Relaxed structures: BaSrTi2O6

Shear strain was applied to BaSrTi2O6 between [010] and [001]. The strain is the decrease of the right angle between them, in hundredths of a radian. Indices refer to the conventional cell of the ordered crystal (Amm2). On the cubic axes of the simpler crystal in which Sr and Ba aren't told apart, [001] is of the type <110> and [010] is of the type <110>. Only the atoms relaxed in the strained cells.

BaSrTi2O6 (Amm2), +1.2% shear strain between [010] and [001], relaxed in PBE (VASP):
{"group": "Pm", "cell": {"a": 4.013, "b": 7.918, "c": 4.061, "beta": 90.35}, "sites": [["Ba", "1b", 0.001, 0.5, 0.9963], ["O", "1a", 0.4797, 0, 0.5246], ["O", "1b", 0.4875, 0.5, 0.5129], ["O", "2c", 0.4882, 0.2409, 0.0242], ["O", "2c", 0.9808, 0.2419, 0.5152], ["Sr", "1a", 0.0087, 0, 0.9838], ["Ti", "2c", 0.5136, 0.2447, 0.4807]]}

BaSrTi2O6 (Amm2), +2.4% shear strain between [010] and [001], relaxed in PBE (VASP):
{"group": "Pm", "cell": {"a": 3.989, "b": 7.918, "c": 4.086, "beta": 90.35}, "sites": [["Ba", "1b", 0.9996, 0.5, 0.9949], ["O", "1a", 0.4822, 0, 0.5264], ["O", "1b", 0.4882, 0.5, 0.5127], ["O", "2c", 0.4897, 0.2404, 0.0266], ["O", "2c", 0.9835, 0.2424, 0.517], ["Sr", "1a", 0.0052, 0, 0.9799], ["Ti", "2c", 0.5103, 0.2447, 0.4783]]}

BaSrTi2O6 (Amm2), +3.6% shear strain between [010] and [001], relaxed in PBE (VASP):
{"group": "Pm", "cell": {"a": 3.964, "b": 7.918, "c": 4.11, "beta": 90.35}, "sites": [["Ba", "1b", 0.9978, 0.5, 0.9935], ["O", "1a", 0.486, 0, 0.5282], ["O", "1b", 0.4897, 0.5, 0.5124], ["O", "2c", 0.4913, 0.2399, 0.029], ["O", "2c", 0.9872, 0.2428, 0.519], ["Sr", "1a", 0.0013, 0, 0.9758], ["Ti", "2c", 0.5052, 0.2448, 0.476]]}
